Relaxed structures from a DFT study of interstitial Ti in AlP (F-43m)

They can include metastable forms and reference structures, such as a clean host or a free molecule. Learned potentials proposed many of the starting structures, and made any amorphous part.

A periodic cell (Al64P64Ti, charge +4), relaxed in r2SCAN:
129
Lattice="-10.9567 0 10.9567 0 10.9567 10.9567 -10.9567 10.9567 0" pbc="T T T"
Al -2.739 2.737 0.014
Al -0.095 0.096 0.095
Al -5.384 5.385 0.095
Al -8.213 8.22 0.206
Al -2.739 0.013 2.74
Al -5.464 2.737 2.739
Al -0.014 2.737 2.74
Al -2.739 5.462 2.739
Al -8.208 5.472 2.778
Al -10.959 8.223 2.778
Al -5.471 8.209 2.779
Al -8.222 10.961 2.779
P -4.113 4.112 4.114
P -6.85 6.851 4.121
P -9.582 9.584 4.121
P -12.321 12.319 4.114
Al -5.383 0.096 5.383
Al -0.095 5.384 5.383
Al -2.738 2.737 5.464
Al -8.211 2.779 5.472
Al -10.948 5.488 5.488
Al -5.483 5.481 5.484
Al -13.657 8.223 5.476
Al -8.216 8.216 5.496
Al -2.779 8.209 5.471
Al -10.951 10.949 5.485
Al -5.488 10.948 5.488
Al -8.225 13.657 5.475
P -4.121 6.851 6.85
P -6.849 9.586 6.849
P -6.851 4.12 6.851
P -9.585 6.85 6.85
P -12.315 9.584 6.853
P -15.06 12.33 6.874
P -9.584 12.314 6.852
P -12.329 15.061 6.872
Al -8.218 0.21 8.216
Al -10.963 2.779 8.223
Al -5.473 2.778 8.212
Al -13.657 5.473 8.226
Al -8.217 5.494 8.218
Al -2.777 5.473 8.21
Al -16.23 8.219 8.222
Al -10.94 8.216 8.219
Al -5.495 8.216 8.217
Al -0.206 8.221 8.212
Al -8.217 10.939 8.218
Al -13.656 10.96 8.214
Al -2.779 10.961 8.222
Al -10.96 13.657 8.211
Al -5.474 13.657 8.225
Al -8.217 16.233 8.218
P -9.584 4.12 9.583
P -12.314 6.851 9.585
P -6.85 6.85 9.585
P -15.032 9.616 9.619
P -9.586 9.586 9.586
P -4.12 9.584 9.582
P -12.325 12.328 9.599
P -6.851 12.314 9.584
P -17.776 12.361 9.616
P -9.613 15.034 9.614
P -15.065 15.068 9.598
P -12.358 17.779 9.611
Al -5.487 5.488 10.948
Al -8.218 8.216 10.94
Al -10.947 10.948 10.947
Al -8.224 2.778 10.963
Al -10.952 5.481 10.952
Al -13.656 8.209 10.964
Al -2.777 8.223 10.96
Al -5.483 10.949 10.951
Al -16.415 10.977 10.977
Al -13.694 13.699 10.957
Al -8.21 13.657 10.961
Al -10.973 16.419 10.973
P -12.321 4.112 12.322
P -15.06 6.87 12.332
P -9.585 6.851 12.314
P -12.327 9.6 12.326
P -6.853 9.584 12.314
P -20.518 12.331 12.332
P -15.058 12.339 12.334
P -9.599 12.328 12.325
P -4.113 12.32 12.322
P -17.794 15.068 12.326
P -12.333 15.064 12.332
P -6.87 15.061 12.33
P -15.066 17.796 12.325
P -12.33 20.517 12.33
P -17.773 9.616 12.361
P -9.61 17.778 12.358
Al -8.226 5.473 13.657
Al -10.964 8.209 13.656
Al -5.476 8.223 13.657
Al -13.697 10.959 13.695
Al -8.212 10.961 13.656
Al -16.435 13.699 13.697
Al -10.957 13.699 13.694
Al -13.696 16.438 13.696
P -9.62 9.617 15.03
P -17.781 17.779 15.034
P -12.332 6.871 15.06
P -15.066 9.601 15.065
P -17.793 12.328 15.067
P -12.336 12.34 15.056
P -6.873 12.331 15.06
P -20.52 15.061 15.062
P -15.06 15.064 15.058
P -9.598 15.068 15.065
P -12.325 17.796 15.066
P -15.062 20.517 15.062
Al -8.223 8.221 16.228
Al -10.978 10.978 16.413
Al -13.698 13.699 16.434
Al -16.419 16.419 16.419
P -12.361 9.617 17.771
P -15.067 12.328 17.793
P -9.617 12.361 17.774
P -17.778 15.034 17.779
P -12.327 15.068 17.793
P -20.532 17.814 17.817
P -15.034 17.778 17.781
P -17.816 20.53 17.817
Ti -19.174 19.175 19.174
P -12.332 12.331 20.518
P -15.062 15.061 20.521
P -17.815 17.814 20.533
P -20.532 20.531 20.532

A periodic cell (Al64P64Ti, charge +2, net moment 2 μB), relaxed in r2SCAN:
129
Lattice="-10.9567 0 10.9567 0 10.9567 10.9567 -10.9567 10.9567 0" pbc="T T T"
Al -0.009 0.01 0.01
Al -2.731 2.733 0.007
Al -5.461 5.465 0.009
Al -2.729 0.009 2.73
Al -5.468 2.738 2.741
Al -0.007 2.733 2.732
Al -8.217 5.481 2.748
Al -2.743 5.466 2.742
Al -10.954 8.226 2.741
Al -8.227 10.957 2.744
Al -5.484 8.216 2.75
P -4.111 4.108 4.111
P -6.849 6.847 4.113
P -9.586 9.588 4.11
P -12.324 12.328 4.108
Al -5.46 0.005 5.461
Al -8.215 2.744 5.482
Al -2.741 2.738 5.469
Al -10.946 5.481 5.48
Al -5.48 5.477 5.48
Al -0.012 5.464 5.462
Al -13.689 8.232 5.456
Al -8.216 8.219 5.479
Al -2.751 8.216 5.484
Al -10.952 10.958 5.469
Al -5.482 10.952 5.482
P -6.848 4.111 6.848
P -9.582 6.848 6.847
P -4.114 6.847 6.849
P -12.322 9.581 6.844
P -6.848 9.587 6.848
P -15.07 12.327 6.848
P -9.577 12.333 6.845
P -12.333 15.071 6.847
Al -8.237 0.004 8.235
Al -10.954 2.739 8.228
Al -5.482 2.744 8.215
Al -13.684 5.465 8.235
Al -8.216 5.478 8.217
Al -2.749 5.48 8.218
Al -10.944 8.217 8.213
Al -5.479 8.218 8.217
Al -13.672 10.975 8.194
Al -8.213 10.953 8.214
Al -2.744 10.957 8.228
Al -10.996 13.659 8.19
Al -10.963 19.188 8.24
Al -16.312 8.339 8.336
Al -8.393 16.327 8.388
P -9.585 4.109 9.586
P -12.318 6.849 9.582
P -6.847 6.848 9.583
P -9.584 9.591 9.585
P -4.11 9.588 9.587
P -17.807 12.326 9.582
P -12.332 12.319 9.592
P -6.843 12.333 9.577
P -15.068 15.065 9.586
P -12.329 17.804 9.586
P -14.991 9.65 9.662
P -9.677 14.962 9.677
Al -5.48 5.481 10.948
Al -8.212 8.217 10.947
Al -13.704 13.696 10.949
Al -8.227 2.739 10.955
Al -10.954 5.466 10.955
Al -13.666 8.189 10.987
Al -2.741 8.226 10.956
Al -10.952 10.95 10.952
Al -16.46 10.975 10.98
Al -5.468 10.958 10.953
Al -8.189 13.659 10.995
Al -10.989 16.451 10.989
Al -8.241 19.187 10.961
P -12.326 4.11 12.327
P -15.071 6.849 12.334
P -9.582 6.849 12.319
P -17.81 9.58 12.328
P -12.327 9.592 12.327
P -6.843 9.581 12.324
P -20.544 12.328 12.328
P -15.062 12.319 12.32
P -9.591 12.319 12.332
P -4.107 12.327 12.325
P -17.807 15.072 12.322
P -12.326 15.051 12.326
P -6.846 15.072 12.332
P -15.067 17.804 12.325
P -9.586 17.803 12.328
P -12.326 20.544 12.326
Al -8.235 5.466 13.687
Al -10.987 8.19 13.666
Al -13.701 10.95 13.701
Al -8.192 10.976 13.672
Al -16.462 13.659 13.658
Al -10.949 13.696 13.704
Al -13.663 16.452 13.664
Al -16.412 19.188 13.693
P -9.662 9.651 14.99
P -14.976 14.965 14.976
P -12.336 6.849 15.071
P -15.068 9.59 15.067
P -17.808 12.333 15.076
P -12.321 12.319 15.061
P -6.847 12.327 15.071
P -20.551 15.07 15.059
P -9.585 15.065 15.067
P -17.795 17.796 15.096
P -12.323 17.804 15.067
P -15.058 20.552 15.059
Al -8.342 8.339 16.317
Al -16.259 16.329 16.266
Al -19.188 13.712 16.423
Al -10.98 10.975 16.459
Al -13.658 13.659 16.462
P -12.33 9.581 17.809
P -15.076 12.332 17.807
P -9.583 12.327 17.805
P -12.32 15.071 17.806
P -17.805 15.15 17.805
P -20.519 17.795 17.814
Ti -17.805 17.793 17.805
P -15.09 17.797 17.796
P -17.805 20.517 17.805
Al -16.421 13.713 19.187
P -12.328 12.328 20.544
P -17.815 17.796 20.514
P -15.058 15.069 20.55
P -20.552 20.551 20.551

A periodic cell (Al64P64Ti, net moment 2 μB), relaxed in r2SCAN:
129
Lattice="-10.9567 0 10.9567 0 10.9567 10.9567 -10.9567 10.9567 0" pbc="T T T"
Al -0.006 0.013 0.007
Al -2.734 0.014 2.732
Al -5.474 2.738 2.743
Al -8.222 5.479 2.742
Al -2.744 5.477 2.744
Al -10.954 8.22 2.74
Al -5.485 8.217 2.74
Al -8.228 10.955 2.743
P -4.111 4.112 4.111
P -6.849 6.847 4.11
P -9.585 9.585 4.11
P -12.323 12.334 4.111
Al -2.743 2.738 5.475
Al -10.953 5.479 5.476
Al -5.48 5.478 5.481
Al -8.218 8.215 5.478
Al -2.741 8.216 5.485
Al -10.952 10.956 5.469
Al -5.481 10.962 5.481
P -6.848 4.104 6.848
P -9.586 6.848 6.847
P -4.11 6.847 6.849
P -12.33 9.581 6.835
P -6.848 9.589 6.848
P -15.068 12.323 6.847
P -9.58 12.33 6.838
P -12.324 15.068 6.848
Al -10.953 2.738 8.221
Al -8.216 5.478 8.215
Al -2.743 5.478 8.221
Al -10.956 8.217 8.21
Al -5.478 8.215 8.217
Al -13.674 10.972 8.199
Al -8.216 10.962 8.215
Al -2.743 10.955 8.227
Al -16.434 13.69 8.22
Al -10.975 13.664 8.202
Al -10.946 19.173 8.246
Al -16.318 8.319 8.332
Al -8.351 16.335 8.35
P -9.585 4.112 9.585
P -12.329 6.846 9.578
P -6.848 6.848 9.586
P -9.577 9.581 9.577
P -4.111 9.585 9.585
P -17.807 12.321 9.584
P -12.326 12.322 9.594
P -6.839 12.331 9.579
P -15.07 15.068 9.583
P -12.332 17.805 9.59
P -15.001 9.648 9.652
P -9.656 14.991 9.656
Al -10.945 10.944 10.944
Al -13.706 13.697 10.948
Al -8.248 19.174 10.948
Al -13.696 2.742 10.957
Al -8.222 2.737 10.953
Al -10.952 5.477 10.952
Al -5.476 5.478 10.954
Al -13.675 8.196 10.978
Al -8.211 8.217 10.956
Al -2.742 8.219 10.956
Al -16.452 10.973 10.98
Al -5.468 10.955 10.952
Al -8.202 13.665 10.976
Al -10.976 16.448 10.977
P -12.327 4.119 12.326
P -15.075 6.846 12.325
P -9.578 6.847 12.328
P -17.818 9.581 12.323
P -12.327 9.593 12.326
P -6.835 9.581 12.33
P -20.542 12.334 12.33
P -15.058 12.322 12.327
P -9.595 12.322 12.326
P -4.111 12.335 12.322
P -17.806 15.068 12.329
P -12.327 15.054 12.326
P -6.848 15.069 12.323
P -15.064 17.804 12.32
P -9.59 17.805 12.332
P -12.327 20.549 12.326
Al -10.957 2.741 13.694
Al -10.977 8.196 13.674
Al -13.709 10.944 13.708
Al -8.2 10.973 13.672
Al -16.45 13.664 13.677
Al -10.948 13.697 13.704
Al -19.17 16.436 13.709
Al -13.676 16.449 13.676
Al -16.405 19.173 13.705
P -9.651 9.648 15.001
P -14.997 14.992 14.997
P -12.324 6.846 15.075
P -15.076 9.581 15.076
P -17.815 12.331 15.072
P -12.327 12.322 15.058
P -6.846 12.322 15.069
P -20.546 15.074 15.062
P -9.583 15.067 15.07
P -17.788 17.816 15.085
P -12.321 17.805 15.063
P -15.057 20.564 15.055
Al -8.335 8.318 16.322
Al -16.3 16.338 16.303
Al -19.179 13.716 16.432
Al -8.22 13.69 16.435
Al -21.899 16.434 16.441
Al -13.707 19.175 16.406
Al -16.426 21.902 16.429
Al -10.98 10.972 16.453
Al -13.678 13.665 16.451
P -12.323 9.58 17.817
P -15.073 12.33 17.814
P -9.585 12.321 17.806
P -17.806 15.108 17.803
P -12.33 15.069 17.805
P -20.525 17.815 17.822
Ti -17.805 17.803 17.805
P -15.084 17.818 17.785
P -17.805 20.522 17.804
Al -16.433 13.717 19.175
Al -13.711 16.436 19.169
Al -19.183 21.9 19.182
P -12.33 12.334 20.542
P -15.064 15.074 20.545
P -17.825 17.816 20.525
P -20.554 20.562 20.554
Al -16.44 16.437 21.9

A periodic cell (Al64P64Ti, charge +1, net moment 3 μB), relaxed in r2SCAN:
129
Lattice="-10.9567 0 10.9567 0 10.9567 10.9567 -10.9567 10.9567 0" pbc="T T T"
Al -0.006 0.004 0.005
Al -2.735 2.732 0.005
Al -2.734 0.003 2.733
Al -5.473 2.739 2.742
Al -0.005 2.732 2.734
Al -8.215 5.479 2.741
Al -2.742 5.47 2.742
Al -10.957 8.221 2.74
Al -5.481 8.213 2.741
Al -8.225 10.953 2.741
P -4.112 4.11 4.112
P -6.848 6.847 4.109
P -9.585 9.582 4.111
P -12.328 12.326 4.109
Al -8.216 2.739 5.481
Al -2.741 2.738 5.474
Al -10.956 5.479 5.482
Al -5.481 5.478 5.481
Al -8.216 8.213 5.48
Al -2.741 8.213 5.481
Al -10.956 10.952 5.471
Al -5.482 10.954 5.482
Al -10.95 16.426 5.474
P -6.849 4.107 6.848
P -9.587 6.847 6.848
P -4.109 6.847 6.847
P -12.327 9.581 6.843
P -6.849 9.585 6.848
P -15.07 12.325 6.846
P -9.584 12.324 6.842
P -12.326 15.068 6.845
Al -10.956 2.738 8.223
Al -5.481 2.739 8.216
Al -8.216 5.478 8.215
Al -2.741 5.479 8.215
Al -10.957 8.212 8.215
Al -5.481 8.213 8.215
Al -13.672 10.977 8.199
Al -8.215 10.953 8.215
Al -2.74 10.953 8.224
Al -10.98 13.668 8.198
Al -10.952 19.18 8.227
Al -16.32 8.332 8.334
Al -8.335 16.316 8.335
P -9.585 4.109 9.584
P -12.328 6.841 9.583
P -6.849 6.847 9.586
P -9.581 9.579 9.58
P -4.111 9.582 9.584
P -17.807 12.324 9.583
P -12.326 12.324 9.594
P -6.843 12.325 9.583
P -15.072 15.071 9.582
P -12.326 17.806 9.583
P -14.998 9.651 9.655
P -9.654 14.995 9.654
Al -10.947 10.945 10.947
Al -13.704 13.702 10.948
Al -8.223 2.738 10.955
Al -10.956 5.468 10.955
Al -5.482 5.479 10.955
Al -13.672 8.195 10.981
Al -8.215 8.212 10.956
Al -2.74 8.22 10.956
Al -16.453 10.978 10.982
Al -5.471 10.952 10.955
Al -8.197 13.669 10.98
Al -10.98 16.451 10.981
Al -8.229 19.181 10.952
P -12.328 4.109 12.327
P -15.071 6.842 12.325
P -9.584 6.842 12.327
P -17.809 9.582 12.326
P -12.327 9.592 12.326
P -6.844 9.581 12.326
P -20.543 12.326 12.326
P -15.058 12.325 12.327
P -9.594 12.325 12.326
P -4.111 12.326 12.327
P -17.809 15.069 12.327
P -12.326 15.056 12.326
P -6.845 15.069 12.325
P -15.07 17.806 12.326
P -9.584 17.806 12.327
P -12.327 20.542 12.326
Al -10.981 8.195 13.672
Al -13.706 10.944 13.705
Al -8.199 10.978 13.671
Al -16.455 13.668 13.672
Al -10.948 13.702 13.704
Al -19.18 16.427 13.703
Al -13.672 16.451 13.672
Al -16.426 19.18 13.701
P -9.655 9.652 14.998
P -14.999 14.994 14.998
P -12.325 6.842 15.071
P -15.073 9.58 15.073
P -17.811 12.326 15.071
P -12.328 12.325 15.057
P -6.846 12.324 15.07
P -20.549 15.063 15.061
P -9.583 15.071 15.072
P -17.801 17.805 15.087
P -12.328 17.807 15.07
P -15.063 20.549 15.061
Al -8.334 8.332 16.319
Al -16.318 16.316 16.318
Al -19.183 13.701 16.427
Al -13.702 19.181 16.425
Al -16.429 21.906 16.429
Al -10.982 10.978 16.453
Al -13.673 13.669 16.455
P -12.326 9.581 17.808
P -15.071 12.326 17.81
P -9.584 12.324 17.807
P -17.806 15.086 17.804
P -12.329 15.069 17.809
P -20.523 17.806 17.809
Ti -17.806 17.806 17.804
P -15.088 17.806 17.8
P -17.805 20.522 17.805
Al -16.428 13.701 19.182
Al -13.704 16.427 19.179
Al -19.181 21.907 19.181
P -12.327 12.326 20.543
P -15.062 15.062 20.548
P -17.81 17.806 20.523
P -20.548 20.549 20.547
Al -16.431 16.427 21.906

A periodic cell (Al64P64Ti, charge +3, net moment 1 μB), relaxed in r2SCAN:
129
Lattice="-10.9567 0 10.9567 0 10.9567 10.9567 -10.9567 10.9567 0" pbc="T T T"
Al -2.743 2.739 0.014
Al -0.081 0.074 0.079
Al -5.414 5.427 0.068
Al -8.223 8.231 0.188
Al -2.739 0.005 2.742
Al -5.465 2.738 2.737
Al -0.01 2.735 2.743
Al -2.739 5.462 2.741
Al -8.206 5.466 2.773
Al -10.957 8.216 2.772
Al -5.466 8.208 2.776
Al -8.221 10.958 2.773
P -4.11 4.107 4.115
P -6.848 6.848 4.121
P -9.583 9.582 4.119
P -12.322 12.318 4.114
Al -5.402 0.075 5.398
Al -0.075 5.416 5.404
Al -2.736 2.735 5.47
Al -8.21 2.768 5.474
Al -10.949 5.483 5.488
Al -5.479 5.477 5.483
Al -13.664 8.216 5.479
Al -8.216 8.214 5.493
Al -2.773 8.21 5.472
Al -10.952 10.948 5.484
Al -5.487 10.951 5.488
Al -8.223 13.663 5.476
P -6.85 4.116 6.852
P -9.586 6.848 6.851
P -4.118 6.849 6.85
P -12.318 9.582 6.853
P -6.849 9.586 6.851
P -15.062 12.327 6.868
P -9.585 12.315 6.852
P -12.327 15.062 6.865
Al -8.228 0.154 8.211
Al -10.962 2.768 8.226
Al -5.475 2.766 8.213
Al -13.664 5.466 8.231
Al -8.218 5.488 8.219
Al -2.768 5.471 8.211
Al -16.248 8.229 8.215
Al -10.944 8.214 8.221
Al -5.491 8.215 8.218
Al -0.168 8.237 8.212
Al -8.216 10.943 8.22
Al -13.664 10.958 8.216
Al -2.771 10.962 8.225
Al -10.961 13.664 8.213
Al -5.469 13.664 8.229
Al -8.217 16.244 8.219
P -9.585 4.116 9.587
P -12.317 6.848 9.589
P -6.85 6.848 9.587
P -15.031 9.611 9.621
P -9.586 9.586 9.587
P -4.117 9.583 9.585
P -17.789 12.346 9.605
P -12.327 12.327 9.596
P -6.849 12.316 9.588
P -9.61 15.029 9.616
P -15.066 15.065 9.595
P -12.349 17.785 9.601
Al -8.218 8.215 10.945
Al -10.948 10.951 10.949
Al -8.223 2.766 10.962
Al -10.954 5.477 10.957
Al -5.486 5.482 10.95
Al -13.662 8.208 10.97
Al -2.769 8.218 10.959
Al -5.481 10.949 10.955
Al -16.421 10.971 10.972
Al -13.695 13.697 10.957
Al -8.208 13.664 10.967
Al -10.967 16.422 10.969
P -12.322 4.107 12.326
P -9.586 6.849 12.318
P -15.055 6.864 12.339
P -12.325 9.601 12.327
P -6.851 9.583 12.318
P -20.525 12.328 12.333
P -15.061 12.336 12.332
P -9.596 12.327 12.327
P -4.111 12.318 12.326
P -17.798 15.065 12.327
P -12.332 15.065 12.33
P -6.859 15.063 12.33
P -15.067 17.795 12.326
P -12.331 20.518 12.333
P -17.772 9.611 12.363
P -9.604 17.774 12.36
Al -8.226 5.471 13.667
Al -10.965 8.21 13.663
Al -5.477 8.218 13.666
Al -13.697 10.96 13.696
Al -8.211 10.962 13.664
Al -16.436 13.697 13.698
Al -10.957 13.699 13.694
Al -13.696 16.435 13.697
P -9.617 9.616 15.034
P -17.791 17.785 15.043
P -12.336 6.868 15.057
P -15.066 9.601 15.068
P -17.797 12.327 15.067
P -12.335 12.338 15.058
P -6.866 12.332 15.059
P -20.528 15.062 15.066
P -15.063 15.065 15.061
P -9.595 15.064 15.068
P -12.325 17.794 15.067
P -15.061 20.518 15.063
Al -8.225 8.235 16.265
Al -10.974 10.975 16.419
Al -13.699 13.699 16.436
Al -16.424 16.422 16.425
P -12.358 9.616 17.776
P -15.065 12.327 17.798
P -9.612 12.353 17.781
P -17.777 15.028 17.782
P -12.325 15.064 17.798
P -20.537 17.772 17.812
P -15.033 17.774 17.788
P -17.768 20.53 17.801
Ti -19.181 19.179 19.168
P -12.334 12.332 20.528
P -15.065 15.064 20.535
P -17.806 17.796 20.543
P -20.549 20.531 20.583

A periodic cell (Al27P27Ti, charge +1, net moment 3 μB), relaxed in r2SCAN with forces of up to 0.15 eV/Å left:
55
Lattice="-8.2175 0 8.2175 0 8.2175 8.2175 -8.2175 8.2175 0" pbc="T T T"
Al -2.696 2.673 0.046
Al -5.502 5.475 0.107
Al -8.252 8.226 0.064
Al -10.898 8.224 2.706
Al -8.237 10.889 2.721
Al -5.459 2.693 2.765
Al -2.728 5.425 2.765
Al -5.476 8.153 2.755
P -4.09 4.06 4.127
P -6.832 6.791 4.127
P -9.564 9.552 4.132
Al -8.189 2.691 5.498
Al -5.46 5.421 5.496
Al -10.843 5.468 5.455
Al -2.719 8.149 5.51
Al -13.677 8.214 5.502
Al -8.203 8.156 5.482
Al -5.473 10.748 5.478
Al -10.943 10.909 5.496
Al -8.272 13.67 5.523
P -6.829 4.059 6.868
P -9.557 6.808 6.875
P -4.088 6.785 6.868
P -12.305 9.539 6.869
P -6.847 9.501 6.883
P -9.567 12.265 6.872
Al -8.19 5.425 8.23
Al -5.447 8.15 8.235
Al -10.938 8.167 8.233
Al -13.678 10.908 8.232
Al -8.202 10.894 8.241
Al -10.936 13.637 8.235
P -9.576 4.078 9.599
P -12.297 6.81 9.614
P -6.834 6.804 9.598
P -9.566 9.526 9.611
P -15.042 9.554 9.614
P -4.104 9.556 9.592
P -12.301 12.267 9.605
P -6.838 12.268 9.608
P -9.572 15.007 9.604
Al -13.652 13.667 10.902
Al -8.191 8.16 10.982
Al -10.933 10.897 10.973
Al -8.197 13.647 10.973
P -9.576 6.804 12.338
P -12.287 9.497 12.323
P -6.829 9.538 12.344
P -15.061 12.212 12.321
P -9.558 12.267 12.334
P -12.234 15.08 12.274
Ti -13.683 13.669 13.712
P -9.583 9.558 15.072
P -12.314 12.239 15.081
P -15.126 15.086 15.154

A periodic cell (Al27P27Ti, charge +4), relaxed in HSE06:
55
Lattice="-8.2175 0 8.2175 0 8.2175 8.2175 -8.2175 8.2175 0" pbc="T T T"
Al -0.085 0.084 0.087
Al -2.662 2.659 0.081
Al -5.469 5.478 0.206
Al -2.656 0.084 2.658
Al -0.08 2.658 2.662
Al -5.466 2.759 2.763
Al -8.193 5.481 2.769
Al -2.763 5.46 2.765
Al -5.489 8.189 2.771
P -4.117 4.114 4.12
P -6.842 6.838 4.121
P -9.582 9.585 4.152
Al -5.48 0.208 5.479
Al -8.199 2.76 5.494
Al -2.76 2.758 5.47
Al -10.756 5.478 5.493
Al -5.479 5.474 5.481
Al -0.205 5.481 5.47
Al -8.192 8.189 5.474
Al -2.767 8.19 5.49
Al -5.479 10.757 5.483
P -6.841 4.116 6.841
P -4.119 6.838 6.843
P -9.561 6.879 6.886
P -12.299 9.616 6.882
P -6.875 9.565 6.878
P -9.61 12.302 6.874
Al -5.494 2.76 8.201
Al -8.197 5.459 8.198
Al -2.765 5.483 8.196
Al -10.946 8.23 8.233
Al -5.469 8.191 8.195
Al -8.225 10.95 8.227
P -9.59 4.143 9.59
P -12.293 6.88 9.617
P -6.886 6.882 9.561
P -15.027 9.584 9.596
P -9.591 9.6 9.588
P -4.148 9.587 9.585
P -12.306 12.302 9.568
P -6.872 12.301 9.612
P -9.587 15.019 9.591
Al -5.491 5.481 10.756
Al -8.233 8.233 10.944
Al -10.952 10.951 10.952
P -9.616 6.883 12.292
P -12.301 9.566 12.302
P -6.882 9.617 12.297
P -15.049 12.329 12.349
P -9.568 12.301 12.306
P -12.34 15.038 12.346
Ti -13.698 13.699 13.699
P -9.594 9.585 15.028
P -12.343 12.329 15.052
P -15.052 15.039 15.055

A periodic cell (Al27P27Ti, charge +3, net moment 1 μB), relaxed in HSE06:
55
Lattice="-8.2175 0 8.2175 0 8.2175 8.2175 -8.2175 8.2175 0" pbc="T T T"
Al -0.075 0.067 0.075
Al -2.684 2.692 0.061
Al -5.484 5.489 0.18
Al -2.671 0.067 2.668
Al -0.065 2.687 2.678
Al -5.465 2.745 2.761
Al -8.2 5.476 2.761
Al -2.752 5.465 2.759
Al -5.487 8.198 2.761
P -4.114 4.115 4.114
P -6.844 6.841 4.116
P -9.584 9.585 4.134
Al -5.483 0.155 5.48
Al -8.202 2.745 5.496
Al -2.757 2.747 5.465
Al -10.783 5.488 5.478
Al -5.48 5.474 5.481
Al -0.17 5.488 5.482
Al -8.2 8.198 5.473
Al -2.755 8.198 5.492
Al -5.481 10.785 5.479
P -6.846 4.115 6.847
P -4.116 6.842 6.846
P -9.567 6.875 6.878
P -12.306 9.606 6.87
P -6.868 9.565 6.872
P -9.614 12.302 6.865
Al -5.494 2.746 8.203
Al -8.204 5.466 8.207
Al -2.758 5.479 8.201
Al -10.949 8.229 8.231
Al -5.47 8.198 8.205
Al -8.222 10.954 8.222
P -9.589 4.138 9.589
P -12.3 6.873 9.614
P -6.877 6.876 9.571
P -15.044 9.586 9.596
P -9.595 9.609 9.586
P -4.133 9.588 9.584
P -12.314 12.304 9.563
P -6.864 12.299 9.616
P -9.588 15.03 9.591
Al -5.48 5.488 10.789
Al -8.236 8.235 10.943
Al -10.958 10.955 10.957
P -9.606 6.876 12.302
P -12.305 9.564 12.311
P -6.874 9.602 12.305
P -15.063 12.299 12.334
P -9.563 12.3 12.314
P -12.298 15.049 12.318
Ti -13.702 13.708 13.694
P -9.594 9.589 15.047
P -12.329 12.315 15.068
P -15.08 15.049 15.098

A periodic cell (Al27P27Ti, charge +2, net moment 2 μB), relaxed in HSE06:
55
Lattice="-8.2175 0 8.2175 0 8.2175 8.2175 -8.2175 8.2175 0" pbc="T T T"
Al -0.014 0.015 0.014
Al -2.741 2.735 0.016
Al -5.516 5.501 0.014
Al -2.737 0.008 2.738
Al -0.019 2.734 2.74
Al -8.228 5.503 2.73
Al -5.505 8.245 2.741
Al -5.486 2.754 2.759
Al -2.762 5.487 2.759
P -4.124 4.123 4.122
P -6.852 6.857 4.115
P -9.61 9.604 4.121
Al -8.242 8.214 5.441
Al -5.509 0.008 5.507
Al -8.227 2.734 5.504
Al -2.761 2.753 5.485
Al -5.485 5.487 5.485
Al -0.017 5.502 5.514
Al -2.74 8.245 5.503
Al -10.848 5.601 5.607
Al -5.661 10.856 5.654
P -6.852 4.119 6.852
P -9.538 6.91 6.927
P -4.114 6.856 6.851
P -6.938 9.501 6.938
P -12.344 9.605 6.853
P -9.607 12.334 6.856
Al -5.505 2.736 8.23
Al -8.232 5.43 8.23
Al -2.729 5.502 8.231
Al -11.025 8.214 8.221
Al -5.438 8.214 8.24
Al -8.232 10.999 8.231
P -6.929 6.913 9.533
P -9.527 9.501 9.524
P -9.612 4.12 9.609
P -12.35 6.856 9.61
P -15.084 9.605 9.597
P -4.12 9.604 9.608
P -12.325 12.329 9.632
P -6.858 12.334 9.604
P -9.596 15.084 9.597
Al -10.802 10.856 10.809
Al -5.617 5.602 10.852
Al -8.223 8.214 11.022
P -9.612 6.857 12.346
P -6.854 9.604 12.34
P -12.34 9.681 12.34
Ti -12.342 12.328 12.338
P -9.627 12.331 12.326
P -12.341 15.045 12.339
P -15.054 12.329 12.354
P -12.356 12.33 15.047
P -9.597 9.605 15.083
P -15.085 15.084 15.083

A periodic cell (Al27P27Ti, charge +1, net moment 3 μB), relaxed in HSE06:
55
Lattice="-8.2175 0 8.2175 0 8.2175 8.2175 -8.2175 8.2175 0" pbc="T T T"
Al -0.014 0.01 0.012
Al -2.747 0.002 2.748
Al -5.502 8.231 2.744
Al -5.491 2.75 2.755
Al -2.756 5.483 2.755
Al -8.224 10.957 2.751
P -4.124 4.119 4.122
P -6.858 6.852 4.115
P -9.607 9.603 4.118
Al -5.498 0.002 5.498
Al -2.756 2.749 5.49
Al -5.49 5.484 5.489
Al -8.231 8.224 5.452
Al -2.746 8.231 5.499
Al -8.226 13.709 5.503
Al -10.863 5.596 5.6
Al -5.6 10.854 5.6
P -6.858 4.112 6.856
P -9.543 6.913 6.92
P -4.116 6.852 6.856
P -6.916 9.537 6.917
P -12.347 9.603 6.857
P -9.606 12.34 6.857
Al -5.496 2.74 8.238
Al -8.232 5.442 8.232
Al -11.011 8.222 8.231
Al -5.45 8.223 8.231
Al -8.231 10.999 8.23
Al -2.751 10.958 8.224
Al -10.959 13.71 8.237
Al -5.504 13.71 8.225
P -6.92 6.914 9.541
P -9.545 9.537 9.545
P -9.607 4.109 9.607
P -12.35 6.852 9.606
P -15.083 9.599 9.597
P -4.117 9.603 9.607
P -12.333 12.339 9.616
P -6.859 12.341 9.605
P -9.599 15.084 9.597
Al -5.599 5.596 10.862
Al -10.862 10.855 10.86
Al -8.231 8.222 11.011
Al -8.238 13.711 10.958
P -9.608 6.852 12.347
P -12.342 9.614 12.337
P -6.858 9.603 12.345
P -15.062 12.339 12.347
Ti -12.342 12.345 12.338
P -9.62 12.341 12.331
P -12.34 15.061 12.34
Al -8.239 10.959 13.712
P -9.601 9.599 15.08
P -12.349 12.341 15.062
P -15.082 15.082 15.08
